Relaxed structures: Ti2NbTa2C5

The amount of N in Ti2NbTa2C5 was varied, by putting it in place of one C atom (next to 3 Nb and 3 Ta) in cells of 30 and 10 atoms. In each cell the atoms and the lattice relaxed.

Ti2NbTa2C5 (R3m), relaxed in r2SCAN (VASP):
{"group": "R3m", "cell": {"a": 3.128, "c": 38.257}, "sites": [["C", "3a", 0, 0, 0.0018], ["C", "3a", 0, 0, 0.1993], ["C", "3a", 0, 0, 0.4001], ["C", "3a", 0, 0, 0.6002], ["C", "3a", 0, 0, 0.7986], ["Nb", "3a", 0, 0, 0.3014], ["Ta", "3a", 0, 0, 0.4985], ["Ta", "3a", 0, 0, 0.9001], ["Ti", "3a", 0, 0, 0.0987], ["Ti", "3a", 0, 0, 0.7012]]}

N substituting for C (next to 3 Nb and 3 Ta) in Ti2NbTa2C5 (R3m), 6.67% N, relaxed in r2SCAN (VASP):
30
Lattice="0.0002 -5.4179 0.0008 -4.6923 2.7091 -0.0016 1.5608 -0.9011 -12.7476" pbc="T T T"
C -0.004 -3.611 -12.687
C -1.567 -0.9 -12.688
C -3.131 1.808 -12.691
Ti -0.002 0.001 -11.474
Ti -1.566 -2.704 -11.394
Ti -3.133 -0.001 -11.395
C -3.123 -1.8 -10.198
C -0.003 -1.813 -10.197
C -1.574 0.909 -10.187
Ti -0.007 -3.621 -8.974
Ti -1.56 -0.892 -8.975
Ti -3.132 1.808 -8.977
C -1.566 -2.701 -7.694
C -3.136 -0.002 -7.695
C 0.003 -0.002 -7.705
Ta -3.131 -1.805 -6.459
Ta -0.002 -1.804 -6.458
Ta -1.564 0.903 -6.381
C -0.003 -3.613 -5.118
C -1.565 -0.9 -5.119
C -3.129 1.806 -5.12
Ta -1.565 -2.641 -3.829
Ta -3.188 -0.033 -3.829
Ta 0.056 -0.033 -3.823
N -1.564 0.903 -2.607
C -3.128 -1.806 -2.533
C 0 -1.806 -2.533
Nb 0.078 -3.565 -1.204
Nb -1.566 -0.993 -1.205
Nb -3.206 1.851 -1.202

N substituting for C (next to 3 Nb and 3 Ta) in Ti2NbTa2C5 (R3m), 6.67% N, relaxed in PBEsol (VASP):
30
Lattice="0.0004 -5.3796 0.0003 -4.6596 2.6902 -0.0006 1.552 -0.8961 -12.6431" pbc="T T T"
C -0.001 -3.585 -12.572
C -1.555 -0.896 -12.573
C -3.107 1.794 -12.574
Ti -0.001 0.001 -11.363
Ti -1.554 -2.688 -11.313
Ti -3.108 0 -11.313
C -3.102 -1.79 -10.115
C -0.001 -1.798 -10.115
C -1.559 0.9 -10.107
Ti -0.004 -3.592 -8.906
Ti -1.55 -0.89 -8.906
Ti -3.108 1.794 -8.908
C 0.002 -0.001 -7.655
C -1.554 -2.686 -7.648
C -3.11 -0.001 -7.648
Ta -3.107 -1.793 -6.399
Ta 0 -1.792 -6.399
Ta -1.553 0.897 -6.35
C -0.002 -3.588 -5.08
C -1.553 -0.894 -5.081
C -3.105 1.793 -5.081
Ta -1.554 -2.639 -3.796
Ta -3.151 -0.024 -3.796
Ta 0.043 -0.025 -3.793
N -1.553 0.897 -2.552
C -3.106 -1.792 -2.502
C 0 -1.794 -2.502
Nb 0.052 -3.556 -1.191
Nb -1.553 -0.957 -1.191
Nb -3.158 1.823 -1.19

N substituting for C (next to 3 Nb and 3 Ta) in Ti2NbTa2C5 (R3m), 20% N, relaxed in r2SCAN (VASP):
10
Lattice="-3.1201 0 0 1.5601 -2.7021 0 1.5601 0.9007 12.7167" pbc="T T T"
C 0 0 0.058
Ti 0 -1.801 1.301
C -1.56 -0.901 2.556
Ti 0 0 3.753
C 0 -1.801 5.04
Ta -1.56 -0.901 6.328
C 0 0 7.619
Ta 0 -1.801 8.86
N 1.56 -0.901 10.166
Nb 0 0 11.545

N substituting for C (next to 3 Nb and 3 Ta) in Ti2NbTa2C5 (R3m), 20% N, relaxed in PBEsol (VASP):
10
Lattice="-3.0996 0 0 1.5498 -2.6843 0 1.5498 0.8948 12.6101" pbc="T T T"
C 0 0 0.065
Ti 0 -1.79 1.293
C -1.55 -0.895 2.528
Ti 0 0 3.72
C 0 -1.79 4.983
Ta -1.55 -0.895 6.265
C 0 0 7.552
Ta 0 -1.79 8.807
N 1.55 -0.895 10.096
Nb 0 0 11.436
